Relaxed structures from a DFT study of Cl on O's site in ZrO2 (Pca21)

They can include metastable forms and reference structures, such as a clean host or a free molecule. Learned potentials proposed many of the starting structures, and made any amorphous part.

A periodic cell (ClO63Zr32, charge -3), relaxed in r2SCAN:
96
Lattice="10.5722 0 0 5.2861 -10.1442 0 5.2861 0 -10.1948" pbc="T T T"
Zr 11.009 -8.798 -10.184
Zr 18.692 -6.266 -10.194
Zr 13.164 -6.519 -9.992
O 14.678 -10.016 -8.956
O 19.875 -9.942 -8.994
O 11.981 -0.195 -8.953
O 17.23 -5.275 -8.929
O 14.608 -4.889 -8.895
O 9.236 -4.713 -8.947
O 6.663 -0.327 -8.911
O 11.976 -5.147 -8.849
O 16.505 -7.989 -8.355
O 11.283 -2.884 -8.352
O 13.916 -2.162 -8.357
O 8.559 -7.149 -8.331
O 5.935 -2.921 -8.334
O 8.614 -2.141 -8.317
O 13.852 -7.175 -8.089
Cl 10.926 -8.23 -7.798
Zr 13.192 -9.068 -7.68
Zr 18.346 -8.96 -7.723
Zr 7.692 -3.838 -7.67
Zr 10.45 -1.211 -7.662
Zr 5.12 -1.149 -7.688
Zr 15.698 -6.232 -7.643
Zr 10.343 -5.939 -7.639
Zr 13.109 -3.874 -7.632
O 9.168 -9.956 -6.397
O 14.545 -9.998 -6.391
O 6.519 -5.258 -6.361
O 9.135 -4.78 -6.366
O 11.87 -0.212 -6.429
O 11.831 -5.225 -6.328
O 14.478 -4.85 -6.333
O 6.595 -0.269 -6.349
O 7.284 -7.975 -5.877
O 15.214 -7.239 -5.804
O 7.242 -2.896 -5.782
O 12.532 -2.878 -5.796
O 4.608 -2.195 -5.817
O 9.918 -2.182 -5.784
O 12.623 -8.04 -5.662
O 9.921 -7.114 -5.677
Zr 16.053 -8.982 -5.193
Zr 10.795 -8.919 -5.115
Zr 8.113 -6.265 -5.106
Zr 13.423 -6.272 -5.095
Zr 5.473 -3.895 -5.065
Zr 8.121 -1.188 -5.095
Zr 13.426 -1.19 -5.136
Zr 10.767 -3.872 -5.031
O 9.388 -9.974 -3.874
O 14.666 -9.954 -3.863
O 11.989 -0.242 -3.879
O 6.767 -5.256 -3.796
O 12.034 -5.262 -3.796
O 9.376 -4.889 -3.811
O 14.697 -4.91 -3.785
O 6.74 -0.186 -3.81
O 5.992 -7.973 -3.482
O 8.667 -7.285 -3.336
O 13.923 -7.244 -3.291
O 6.01 -2.87 -3.255
O 3.364 -2.202 -3.274
O 8.665 -2.218 -3.273
O 11.263 -7.978 -3.205
O 11.299 -2.901 -3.217
Zr 7.755 -8.984 -2.68
Zr 13.085 -8.932 -2.551
Zr 5.144 -1.167 -2.577
Zr 5.191 -6.363 -2.517
Zr 10.364 -6.266 -2.514
Zr 7.797 -3.922 -2.5
Zr 13.085 -3.911 -2.523
Zr 10.402 -1.165 -2.539
O 14.372 -10.061 -1.376
O 9.141 -9.925 -1.319
O 11.804 -5.293 -1.266
O 3.881 -4.91 -1.254
O 9.178 -4.866 -1.282
O 1.291 -0.176 -1.301
O 6.482 -0.186 -1.283
O 7.038 -7.73 -1.25
O 6.455 -5.208 -1.247
O 4.419 -7.406 -0.901
O 12.46 -7.957 -0.694
O 9.766 -7.278 -0.669
O 1.946 -2.915 -0.685
O 7.217 -2.858 -0.717
O 4.568 -2.177 -0.744
O 9.888 -2.196 -0.706
Zr 10.707 -8.957 -0.044
Zr 10.683 -3.951 -0.016
Zr 5.459 -3.866 -0.031
Zr 2.796 -1.173 -0.036
Zr 8.109 -1.145 -0.031

A periodic cell (ClO63Zr32, charge -3, atomic moments summing to 1.4 μB), relaxed in r2SCAN:
96
Lattice="10.5722 0 0 5.2861 -10.1442 0 5.2861 0 -10.1948" pbc="T T T"
Zr 13.228 -6.524 -10.034
O 14.701 -10.041 -8.96
O 19.9 -9.954 -8.997
O 11.999 -0.2 -8.966
O 17.216 -5.279 -8.917
O 11.912 -5.239 -8.867
O 14.591 -4.902 -8.897
O 9.226 -4.705 -8.945
O 6.657 -0.344 -8.918
O 16.504 -7.994 -8.365
O 11.284 -2.905 -8.367
O 13.919 -2.19 -8.378
O 8.537 -7.15 -8.335
O 5.934 -2.928 -8.341
O 8.619 -2.15 -8.306
O 13.876 -7.185 -8.124
Cl 10.97 -8.14 -7.894
Zr 13.201 -9.069 -7.713
Zr 18.352 -8.95 -7.73
Zr 7.686 -3.852 -7.653
Zr 13.079 -3.917 -7.658
Zr 5.114 -1.161 -7.687
Zr 15.695 -6.241 -7.634
Zr 10.461 -1.225 -7.649
Zr 10.245 -5.883 -7.534
O 14.545 -9.985 -6.406
O 9.182 -9.932 -6.407
O 6.582 -0.233 -6.377
O 11.875 -0.197 -6.442
O 6.508 -5.25 -6.344
O 11.869 -5.249 -6.289
O 14.471 -4.844 -6.332
O 9.109 -4.689 -6.238
O 7.265 -7.96 -5.884
O 12.525 -2.854 -5.852
O 15.196 -7.236 -5.797
O 7.209 -2.87 -5.783
O 4.606 -2.181 -5.816
O 9.93 -2.142 -5.771
O 12.613 -8.025 -5.654
O 9.889 -7.106 -5.692
Zr 16.051 -8.978 -5.204
Zr 13.419 -1.188 -5.159
Zr 10.789 -8.913 -5.137
Zr 8.087 -6.255 -5.079
Zr 13.426 -6.265 -5.063
Zr 5.456 -3.891 -5.055
Zr 8.116 -1.18 -5.125
Zr 10.775 -3.88 -5.043
O 9.379 -9.971 -3.886
O 14.641 -9.947 -3.878
O 11.978 -0.238 -3.899
O 6.75 -5.26 -3.771
O 12.027 -5.275 -3.765
O 9.371 -4.885 -3.768
O 14.697 -4.921 -3.775
O 6.713 -0.2 -3.841
O 5.978 -7.977 -3.479
O 8.672 -7.29 -3.335
O 3.363 -2.208 -3.297
O 8.651 -2.198 -3.272
O 11.263 -7.98 -3.222
O 13.94 -7.254 -3.202
O 6.006 -2.88 -3.246
O 11.306 -2.896 -3.223
Zr 7.761 -8.989 -2.694
Zr 13.066 -8.969 -2.584
Zr 5.135 -1.173 -2.59
Zr 10.398 -1.171 -2.582
Zr 5.212 -6.366 -2.47
Zr 10.37 -6.265 -2.517
Zr 7.799 -3.915 -2.49
Zr 13.085 -3.907 -2.516
O 14.437 -9.993 -1.366
O 9.157 -9.927 -1.329
O 7.037 -7.729 -1.279
O 11.786 -5.286 -1.252
O 3.869 -4.908 -1.257
O 9.155 -4.904 -1.253
O 1.317 -0.225 -1.33
O 6.513 -0.203 -1.305
O 6.473 -5.2 -1.239
O 4.572 -2.182 -0.757
O 12.489 -7.974 -0.708
O 4.531 -7.28 -0.681
O 9.796 -7.295 -0.674
O 1.948 -2.925 -0.676
O 7.229 -2.856 -0.709
O 9.888 -2.199 -0.741
Zr 5.721 -8.902 -0.052
Zr 10.727 -8.982 -0.047
Zr 13.367 -6.266 0
Zr 5.459 -3.878 -0.018
Zr 10.677 -3.942 -0.008
Zr 2.819 -1.182 -0.032
Zr 8.129 -1.143 -0.039

A periodic cell (ClO127Zr64, charge +1), relaxed in r2SCAN:
192
Lattice="0 10.1442 10.1948 0 10.1442 -10.1948 -10.5722 10.1442 0" pbc="T T T"
O -1.22 10.33 -8.992
O -3.904 15.032 -8.932
O -6.521 15.423 -8.922
O -1.98 13.15 -8.312
O -7.22 18.122 -8.344
Zr -0.144 8.981 -7.67
Zr -2.81 11.365 -7.668
Zr -5.456 14.048 -7.653
Zr -8.09 16.406 -7.651
O -1.396 10.374 -6.409
O -4.076 15.048 -6.367
O -6.717 15.404 -6.369
O -9.289 20.078 -6.387
O -3.397 17.456 -5.854
O -0.692 7.982 -5.839
O -3.342 12.338 -5.819
O -5.99 13.037 -5.817
O -8.633 17.387 -5.8
O -6.002 18.078 -5.816
O -8.567 22.439 -5.757
O -0.707 13.139 -5.748
Zr -2.464 8.986 -5.128
Zr -5.12 11.336 -5.109
Zr -7.772 14.039 -5.106
Zr -2.501 14.028 -5.065
Zr -10.418 16.41 -5.101
Zr -5.132 16.395 -5.087
Zr -7.771 19.07 -5.069
Zr -10.386 21.517 -5.131
O -1.212 10.359 -3.852
O -1.213 5.264 -3.816
O -3.857 9.958 -3.834
O -6.498 10.338 -3.82
O -9.157 15.021 -3.818
O -3.869 15.038 -3.805
O -6.514 15.405 -3.812
O -1.214 15.414 -3.8
O -9.158 20.111 -3.832
O -3.855 20.105 -3.82
O -6.5 20.476 -3.806
O -9.129 25.186 -3.804
O -1.927 7.968 -3.296
O -4.582 12.338 -3.275
O -7.231 13.028 -3.272
O -9.863 17.411 -3.267
O -4.579 17.41 -3.267
O -7.227 18.096 -3.252
O -1.933 18.081 -3.308
O -9.866 22.485 -3.277
O -7.208 23.181 -3.264
O -1.957 13.047 -3.243
Zr -0.164 3.882 -2.553
Zr -2.788 6.268 -2.556
Zr -5.441 8.96 -2.558
Zr -0.163 8.983 -2.577
Zr -8.073 11.32 -2.57
Zr -2.804 11.327 -2.564
Zr -8.098 16.387 -2.551
Zr -8.088 21.475 -2.564
Zr -5.459 14.03 -2.545
Zr -0.16 14.038 -2.549
Zr -2.81 16.399 -2.543
Zr -5.445 19.107 -2.544
O -1.411 5.243 -1.269
O -4.061 9.957 -1.278
O -6.708 10.336 -1.258
O -1.421 10.338 -1.291
O -9.354 15.019 -1.265
O -4.081 15.026 -1.264
O -6.725 15.397 -1.263
O -1.431 15.408 -1.261
O -9.35 20.102 -1.284
O -4.068 20.106 -1.273
O -6.711 20.484 -1.267
O -9.355 25.177 -1.267
O -0.726 2.844 -0.723
O -3.342 7.258 -0.719
O -5.988 7.946 -0.739
O -0.711 7.966 -0.733
O -8.674 12.31 -0.716
O -3.356 12.335 -0.723
O -6.022 13.022 -0.722
O -0.71 13.034 -0.72
O -8.641 17.403 -0.714
O -3.36 17.397 -0.72
O -5.997 18.101 -0.718
O -0.71 18.103 -0.747
O -8.632 22.481 -0.733
O -3.345 22.475 -0.716
O -5.986 23.181 -0.718
O -8.617 27.532 -0.704
Zr -10.448 11.21 -0.205
Zr -2.494 3.89 -0.003
Zr -5.13 6.233 -0.035
Zr -7.747 8.937 -0.004
Zr -2.478 8.972 -0.012
Zr -5.107 11.334 -0.013
Zr -7.787 14.018 -0.003
Zr -2.484 14.039 -0.001
Zr -10.402 16.426 -0.034
Zr -5.14 16.393 0.002
Zr -7.765 19.115 -0.009
Zr -2.498 19.092 -0.004
Zr -10.405 21.479 -0.016
Zr -5.131 21.476 -0.005
Zr -7.776 24.177 0
Zr -10.414 26.55 -0.009
O -9.108 9.994 1.231
O -1.319 5.408 1.259
O -3.844 9.966 1.273
O -6.441 10.301 1.302
O -1.21 10.351 1.259
O -9.215 15.018 1.298
O -3.872 15.035 1.28
O -6.537 15.386 1.28
O -1.221 15.418 1.281
O -9.148 20.103 1.267
O -3.859 20.113 1.274
O -6.505 20.477 1.276
O -9.154 25.182 1.281
O -4.599 7.265 1.784
O -4.587 12.341 1.823
O -7.252 12.985 1.823
O -1.938 13.046 1.829
O -9.889 17.396 1.841
O -4.583 17.411 1.818
O -7.228 18.101 1.827
O -1.931 18.113 1.823
O -9.86 22.486 1.818
O -4.582 22.482 1.829
O -7.221 23.18 1.823
O -9.857 27.572 1.817
O -1.963 8.015 1.863
Cl -10.041 12.25 2.053
Zr -2.887 6.319 2.522
Zr -0.161 8.982 2.537
Zr -2.798 11.343 2.534
Zr -5.456 14.037 2.549
Zr -0.158 14.042 2.542
Zr -2.806 16.41 2.542
Zr -5.439 19.114 2.541
Zr -8.091 21.477 2.538
Zr -0.321 4.257 2.639
Zr -5.4 8.935 2.569
Zr -7.88 11.214 2.601
Zr -8.095 16.415 2.552
O -4.046 9.978 3.825
O -1.413 10.358 3.807
O -4.076 15.04 3.822
O -6.726 15.398 3.828
O -1.427 15.421 3.827
O -9.347 20.117 3.807
O -4.047 20.123 3.808
O -6.698 20.489 3.822
O -9.36 25.184 3.826
O -1.481 5.391 3.876
O -6.635 10.287 3.878
O -9.381 15.088 3.864
O -0.688 8.004 4.404
O -3.342 12.345 4.377
O -5.991 13.011 4.356
O -0.699 13.045 4.379
O -8.629 17.429 4.378
O -3.344 17.422 4.369
O -5.981 18.109 4.367
O -8.635 22.484 4.373
Zr -2.48 8.983 5.07
Zr -5.098 11.338 5.112
Zr -7.766 14.032 5.111
Zr -2.476 14.048 5.088
Zr -5.117 16.412 5.093
Zr -7.755 19.12 5.081
Zr -10.407 21.48 5.081
Zr -10.402 16.463 5.16
O -1.229 10.342 6.348
O -9.146 20.105 6.342
O -3.849 15.039 6.372
O -6.488 15.405 6.375
O -4.57 12.338 6.925
O -1.934 13.034 6.915
O -9.842 17.404 6.946
O -4.569 17.404 6.928
O -7.215 18.103 6.915
O -9.875 22.451 6.951
Zr -0.184 8.945 7.583
Zr -2.814 11.343 7.626
Zr -5.44 14.038 7.641
Zr -8.064 16.4 7.652
O -1.43 10.299 8.862
O -4.053 15.025 8.912
O -6.701 15.395 8.92
O -9.333 20.033 8.852

A periodic cell (ClO127Zr64, charge -1), relaxed in r2SCAN:
192
Lattice="0 10.1442 10.1948 0 10.1442 -10.1948 -10.5722 10.1442 0" pbc="T T T"
O -1.204 10.332 -8.986
O -3.898 15.03 -8.927
O -6.506 15.43 -8.921
O -1.983 13.171 -8.316
O -7.206 18.121 -8.349
Zr -0.136 8.99 -7.671
Zr -2.787 11.389 -7.672
Zr -5.445 14.048 -7.657
Zr -8.078 16.407 -7.656
O -1.381 10.377 -6.408
O -4.086 15.047 -6.364
O -6.711 15.399 -6.377
O -9.283 20.06 -6.385
O -1.531 15.487 -6.267
O -0.691 7.977 -5.859
O -3.337 12.332 -5.819
O -5.985 13.024 -5.824
O -8.621 17.384 -5.811
O -3.389 17.454 -5.846
O -5.995 18.067 -5.84
O -0.69 13.122 -5.694
O -8.515 22.366 -5.713
Zr -2.455 8.99 -5.139
Zr -5.108 11.322 -5.112
Zr -7.758 14.029 -5.118
Zr -10.416 16.408 -5.121
Zr -5.12 16.402 -5.085
Zr -7.762 19.071 -5.07
Zr -10.359 21.529 -5.114
Zr -2.492 14.011 -5.043
O -1.209 5.259 -3.828
O -3.85 9.951 -3.829
O -6.488 10.341 -3.805
O -1.206 10.354 -3.847
O -9.161 14.996 -3.846
O -3.868 15.034 -3.803
O -6.497 15.379 -3.834
O -1.216 15.412 -3.788
O -9.14 20.087 -3.811
O -3.856 20.102 -3.804
O -6.491 20.464 -3.785
O -9.124 25.174 -3.778
O -1.928 7.958 -3.33
O -4.572 12.333 -3.278
O -7.224 13.025 -3.274
O -9.862 17.404 -3.322
O -4.578 17.405 -3.256
O -7.193 18.061 -3.307
O -1.948 18.099 -3.272
O -9.861 22.469 -3.251
O -1.953 13.041 -3.21
O -7.193 23.156 -3.217
Zr -0.167 3.869 -2.568
Zr -2.778 6.272 -2.557
Zr -5.43 8.951 -2.554
Zr -0.154 8.973 -2.583
Zr -8.068 11.322 -2.562
Zr -2.795 11.314 -2.554
Zr -0.147 14.043 -2.555
Zr -8.085 16.364 -2.612
Zr -5.445 14.025 -2.547
Zr -2.795 16.392 -2.547
Zr -5.471 19.09 -2.503
Zr -8.084 21.445 -2.519
O -1.409 5.219 -1.292
O -4.055 9.951 -1.268
O -1.429 10.336 -1.278
O -9.336 14.994 -1.294
O -4.069 15.016 -1.262
O -6.717 15.386 -1.291
O -1.42 15.412 -1.253
O -9.394 20.092 -1.251
O -4.078 20.103 -1.262
O -9.352 25.183 -1.257
O -6.701 10.333 -1.25
O -6.753 20.434 -1.223
O -8.626 17.4 -0.899
O -0.758 7.925 -0.825
O -0.718 2.835 -0.731
O -3.342 7.259 -0.718
O -5.979 7.951 -0.725
O -8.658 12.304 -0.709
O -3.352 12.331 -0.717
O -6.015 13.012 -0.727
O -0.697 13.041 -0.703
O -3.354 17.394 -0.717
O -6.013 18.078 -0.688
O -0.697 18.103 -0.739
O -8.631 22.493 -0.725
O -3.344 22.471 -0.704
O -5.978 23.172 -0.701
O -8.613 27.535 -0.701
Zr -10.436 11.212 -0.194
Zr -10.373 16.432 -0.099
Zr -2.473 3.885 0.009
Zr -5.119 6.235 -0.037
Zr -7.743 8.939 -0.003
Zr -2.453 8.966 -0.004
Zr -5.097 11.334 -0.001
Zr -7.774 14.034 -0.002
Zr -2.466 14.032 -0.006
Zr -5.142 16.381 0.006
Zr -2.494 19.087 -0.004
Zr -5.15 21.447 0.014
Zr -10.396 21.476 0.017
Zr -7.769 24.179 -0.004
Zr -10.406 26.552 -0.002
Zr -7.853 18.996 0.116
O -1.296 5.461 1.236
O -9.097 9.999 1.239
O -3.824 9.956 1.281
O -6.431 10.299 1.308
O -1.176 10.307 1.278
O -3.856 15.027 1.28
O -9.228 15.069 1.271
O -6.522 15.352 1.251
O -1.212 15.416 1.283
O -3.835 20.114 1.279
O -9.09 20.229 1.281
O -6.477 20.46 1.312
O -9.14 25.191 1.278
O -9.64 17.721 1.401
O -4.573 7.265 1.786
O -4.574 12.336 1.824
O -7.246 12.983 1.826
O -1.928 13.031 1.828
O -4.56 17.401 1.818
O -1.917 18.111 1.815
O -9.849 22.52 1.84
O -4.586 22.474 1.841
O -7.213 23.194 1.824
O -9.845 27.577 1.82
O -1.919 7.989 1.875
O -7.177 18.083 1.896
Cl -10.026 12.302 2.056
Zr -2.867 6.295 2.531
Zr -2.778 11.328 2.542
Zr -0.151 14.045 2.546
Zr -5.451 14.054 2.541
Zr -2.796 16.407 2.537
Zr -5.388 8.931 2.567
Zr -0.135 8.885 2.587
Zr -7.879 11.222 2.62
Zr -8.236 16.41 2.624
Zr -5.425 19.096 2.556
Zr -8.063 21.492 2.555
Zr -0.248 4.346 2.676
O -4.038 9.97 3.831
O -1.401 10.371 3.82
O -4.044 15.021 3.821
O -6.66 15.416 3.826
O -1.419 15.419 3.825
O -9.325 20.102 3.813
O -4.028 20.122 3.814
O -6.681 20.493 3.843
O -9.345 25.181 3.813
O -6.619 10.273 3.882
O -9.216 14.849 3.949
O -5.969 12.992 4.346
O -3.33 12.329 4.387
O -0.686 13.049 4.392
O -8.61 17.429 4.404
O -3.339 17.42 4.357
O -5.947 18.133 4.419
O -8.631 22.477 4.394
O -0.694 8.039 4.456
Zr -2.47 8.986 5.086
Zr -5.088 11.323 5.125
Zr -7.712 14.012 5.126
Zr -2.471 14.041 5.087
Zr -10.371 16.401 5.059
Zr -5.112 16.397 5.082
Zr -7.736 19.126 5.1
Zr -10.405 21.461 5.076
O -9.134 20.109 6.35
O -1.222 10.344 6.363
O -3.842 15.038 6.373
O -6.481 15.398 6.383
O -4.563 12.341 6.928
O -1.936 13.026 6.919
O -9.82 17.42 6.924
O -4.567 17.394 6.943
O -7.203 18.107 6.936
O -9.872 22.437 6.961
Zr -0.172 8.92 7.577
Zr -2.812 11.337 7.641
Zr -8.084 16.402 7.643
Zr -5.437 14.033 7.658
O -1.429 10.297 8.876
O -4.048 15.025 8.919
O -6.697 15.398 8.923
O -9.327 20.031 8.859

A periodic cell (ClO127Zr64, charge -3), relaxed in r2SCAN:
192
Lattice="0 10.1442 10.1948 0 10.1442 -10.1948 -10.5722 10.1442 0" pbc="T T T"
O -1.302 10.344 -8.997
O -3.925 15.014 -8.956
O -6.537 15.428 -8.947
O -9.203 19.988 -8.928
O -7.24 18.116 -8.352
O -2.04 13.138 -8.258
Cl -10.238 22.194 -7.76
Zr -0.187 8.97 -7.695
Zr -2.832 11.318 -7.679
Zr -5.46 14.044 -7.694
Zr -8.105 16.41 -7.661
O -1.44 10.309 -6.387
O -4.079 15.036 -6.39
O -6.719 15.39 -6.4
O -9.272 20 -6.369
O -5.98 13.03 -5.866
O -0.695 7.957 -5.811
O -3.33 12.314 -5.78
O -8.609 17.359 -5.787
O -3.384 17.433 -5.834
O -6.001 18.074 -5.833
O -0.685 13.157 -5.57
O -8.532 22.366 -5.611
Zr -2.478 8.958 -5.115
Zr -5.132 11.35 -5.115
Zr -7.783 14.017 -5.143
Zr -2.489 14.032 -5.088
Zr -10.405 16.396 -5.096
Zr -5.134 16.381 -5.103
Zr -7.758 19.085 -5.099
Zr -10.385 21.484 -5.114
O -6.495 10.3 -3.866
O -1.18 5.23 -3.82
O -3.867 9.946 -3.836
O -1.232 10.349 -3.842
O -9.107 15.025 -3.83
O -3.888 15.036 -3.822
O -6.512 15.382 -3.85
O -1.242 15.425 -3.82
O -9.168 20.087 -3.831
O -3.816 20.141 -3.797
O -6.499 20.475 -3.824
O -9.154 25.161 -3.821
O -7.178 12.975 -3.395
O -1.942 7.945 -3.282
O -9.874 17.408 -3.27
O -4.587 17.422 -3.29
O -7.229 18.1 -3.252
O -1.927 18.067 -3.31
O -4.606 12.318 -3.245
O -2.003 13.074 -3.186
O -9.911 22.437 -3.2
O -7.242 23.207 -3.213
Zr -8.127 11.31 -2.673
Zr -2.77 6.212 -2.554
Zr -5.452 8.947 -2.574
Zr -0.171 8.963 -2.583
Zr -2.83 11.328 -2.571
Zr -0.186 14.033 -2.582
Zr -2.826 16.4 -2.56
Zr -8.106 21.479 -2.585
Zr -0.089 3.773 -2.543
Zr -5.527 14.034 -2.527
Zr -8.085 16.372 -2.534
Zr -5.442 19.119 -2.544
O -1.544 20.276 -1.38
O -1.392 5.197 -1.269
O -4.08 9.946 -1.29
O -1.444 10.339 -1.296
O -6.733 10.359 -1.315
O -8.912 12.592 -1.26
O -4.079 14.982 -1.278
O -9.395 15.089 -1.281
O -1.431 15.408 -1.288
O -6.669 15.455 -1.316
O -9.368 20.099 -1.3
O -4.125 20.12 -1.254
O -6.74 20.495 -1.288
O -9.361 25.166 -1.289
O -0.992 2.559 -1.091
O -3.344 7.252 -0.732
O -5.998 7.963 -0.739
O -0.729 7.968 -0.735
O -3.394 12.321 -0.71
O -6.145 12.998 -0.685
O -0.721 13.043 -0.718
O -8.655 17.429 -0.723
O -3.384 17.376 -0.744
O -5.999 18.121 -0.704
O -0.707 18.067 -0.714
O -8.637 22.466 -0.72
O -3.422 22.484 -0.656
O -6.004 23.204 -0.721
O -8.635 27.544 -0.72
Zr -5.127 6.228 -0.053
Zr -2.376 3.843 0.044
Zr -7.78 8.974 -0.039
Zr -2.499 8.97 -0.021
Zr -5.156 11.335 -0.043
Zr -10.205 11.487 0.024
Zr -2.5 14.039 -0.038
Zr -10.411 16.412 -0.044
Zr -5.187 16.35 -0.027
Zr -7.78 19.117 -0.031
Zr -2.521 19.097 -0.019
Zr -10.421 21.475 -0.044
Zr -5.162 21.485 -0.014
Zr -7.78 24.183 -0.034
Zr -10.42 26.535 -0.016
Zr -8.011 13.771 0.196
O -1.238 10.358 1.239
O -1.248 15.405 1.248
O -9.175 20.104 1.234
O -1.36 5.471 1.263
O -3.882 9.966 1.259
O -6.482 10.286 1.255
O -3.888 15.026 1.255
O -9.18 15.142 1.332
O -6.536 15.383 1.288
O -3.91 20.081 1.273
O -6.535 20.476 1.259
O -9.158 25.164 1.26
O -4.612 7.259 1.782
O -4.662 12.325 1.817
O -1.979 13.041 1.792
O -9.887 17.429 1.845
O -4.606 17.397 1.823
O -7.241 18.125 1.827
O -1.948 18.096 1.825
O -9.885 22.477 1.785
O -7.228 23.178 1.784
O -1.999 8.028 1.85
O -4.618 22.443 1.858
O -9.899 27.51 1.853
O -7.329 13.115 2.133
Zr -0.258 4.208 2.525
Zr -2.888 6.293 2.518
Zr -0.193 8.965 2.51
Zr -7.968 11.214 2.534
Zr -2.831 11.34 2.513
Zr -0.174 14.039 2.503
Zr -2.829 16.401 2.517
Zr -5.45 19.114 2.521
Zr -8.1 21.471 2.49
Zr -5.425 8.947 2.551
Zr -5.465 14.055 2.562
Zr -8.063 16.427 2.559
O -1.463 5.355 3.831
O -4.043 9.953 3.825
O -6.607 10.312 3.834
O -1.448 10.339 3.785
O -9.344 15.052 3.847
O -4.068 15.05 3.804
O -6.692 15.437 3.841
O -1.423 15.427 3.799
O -9.345 20.082 3.767
O -4.074 20.114 3.811
O -6.712 20.486 3.794
O -9.374 25.16 3.809
O -3.365 12.354 4.314
O -0.731 13.01 4.255
O -8.63 22.474 4.269
O -0.696 7.984 4.379
O -8.631 17.404 4.404
O -3.355 17.415 4.354
O -5.986 18.106 4.364
O -5.936 13.075 4.474
Zr -2.458 14.041 5.046
Zr -10.433 21.453 4.987
Zr -2.481 8.98 5.1
Zr -5.078 11.334 5.119
Zr -7.758 14.013 5.085
Zr -10.417 16.433 5.125
Zr -5.119 16.402 5.089
Zr -7.757 19.111 5.056
O -1.177 10.329 6.336
O -3.842 15.037 6.343
O -9.159 20.069 6.317
O -6.506 15.411 6.369
O -9.845 22.501 6.642
O -1.924 13.01 6.757
O -9.873 17.389 6.949
O -4.57 17.393 6.926
O -7.226 18.095 6.912
O -4.568 12.339 6.959
Zr -5.439 14.037 7.627
Zr -8.097 16.394 7.625
Zr -0.186 8.974 7.65
Zr -2.727 11.422 7.733
O -4.052 15.032 8.884
O -6.709 15.42 8.905
O -9.32 20.143 8.889

A periodic cell (ClO63Zr32, charge -3), relaxed in r2SCAN:
96
Lattice="10.5722 0 0 5.2861 -10.1442 0 5.2861 0 -10.1948" pbc="T T T"
Zr 18.664 -6.224 -10.192
Zr 8.166 -1.216 -10.18
Zr 13.288 -1.319 -10.086
O 19.942 -9.995 -8.987
O 12.064 -0.06 -8.958
O 14.741 -10.039 -8.901
O 11.893 -5.219 -8.915
O 17.231 -5.246 -8.907
O 14.587 -4.896 -8.934
O 9.266 -4.674 -8.948
O 6.793 -0.157 -8.928
O 11.547 -2.58 -8.841
O 16.559 -7.908 -8.407
O 13.889 -7.308 -8.401
O 8.605 -7.093 -8.352
O 5.999 -2.851 -8.376
O 8.669 -2.171 -8.254
O 13.968 -2.196 -8.29
Cl 11.125 -7.973 -8.18
Zr 18.4 -8.893 -7.76
Zr 15.674 -6.221 -7.67
Zr 5.148 -1.135 -7.677
Zr 13.277 -9.077 -7.609
Zr 7.68 -3.864 -7.627
Zr 12.895 -3.877 -7.576
Zr 10.278 -5.81 -7.494
Zr 10.493 -1.399 -7.547
O 14.543 -10.01 -6.36
O 9.213 -9.883 -6.426
O 6.43 -5.247 -6.359
O 14.425 -4.86 -6.362
O 6.579 -0.197 -6.388
O 11.877 -0.195 -6.427
O 11.901 -5.422 -6.238
O 8.993 -4.845 -6.237
O 7.257 -7.964 -5.994
O 15.131 -7.311 -5.927
O 7.199 -2.852 -5.818
O 12.509 -2.815 -5.822
O 4.604 -2.129 -5.824
O 12.617 -8.049 -5.725
O 9.861 -7.175 -5.681
O 9.883 -2.126 -5.683
Zr 16.095 -8.969 -5.202
Zr 10.775 -8.899 -5.126
Zr 13.437 -6.272 -5.07
Zr 5.419 -3.873 -5.081
Zr 10.77 -3.892 -5.101
Zr 8.093 -1.174 -5.086
Zr 13.436 -1.115 -5.139
Zr 7.989 -6.396 -4.942
O 9.359 -9.939 -3.871
O 14.636 -9.881 -3.856
O 11.959 -0.16 -3.866
O 12.051 -5.249 -3.768
O 6.743 -5.136 -3.835
O 9.394 -4.905 -3.793
O 14.683 -4.935 -3.806
O 6.708 -0.179 -3.82
O 6.258 -7.651 -3.729
O 11.311 -7.955 -3.257
O 6 -2.826 -3.304
O 3.361 -2.19 -3.333
O 8.66 -2.159 -3.3
O 8.665 -7.26 -3.154
O 13.981 -7.303 -3.24
O 11.323 -2.855 -3.228
Zr 7.824 -3.872 -2.624
Zr 5.111 -1.138 -2.594
Zr 10.409 -1.114 -2.578
Zr 7.611 -8.96 -2.489
Zr 13.065 -8.998 -2.544
Zr 5.144 -6.405 -2.491
Zr 10.435 -6.253 -2.548
Zr 13.066 -3.859 -2.531
O 14.35 -10.084 -1.275
O 9.16 -9.931 -1.266
O 6.555 -5.314 -1.295
O 11.8 -5.27 -1.256
O 3.904 -4.912 -1.289
O 9.166 -4.873 -1.277
O 6.47 -0.2 -1.277
O 1.365 -0.459 -1.237
O 7.238 -2.916 -0.896
O 4.553 -2.227 -0.827
O 7.202 -7.958 -0.699
O 12.523 -7.946 -0.727
O 4.549 -7.265 -0.679
O 9.871 -7.229 -0.685
O 9.862 -2.209 -0.689
O 1.994 -2.975 -0.636
Zr 5.444 -9.107 -0.26
Zr 5.491 -3.899 -0.127
Zr 10.745 -8.968 -0.009
Zr 8.109 -6.236 -0.013
Zr 10.721 -3.888 -0.013
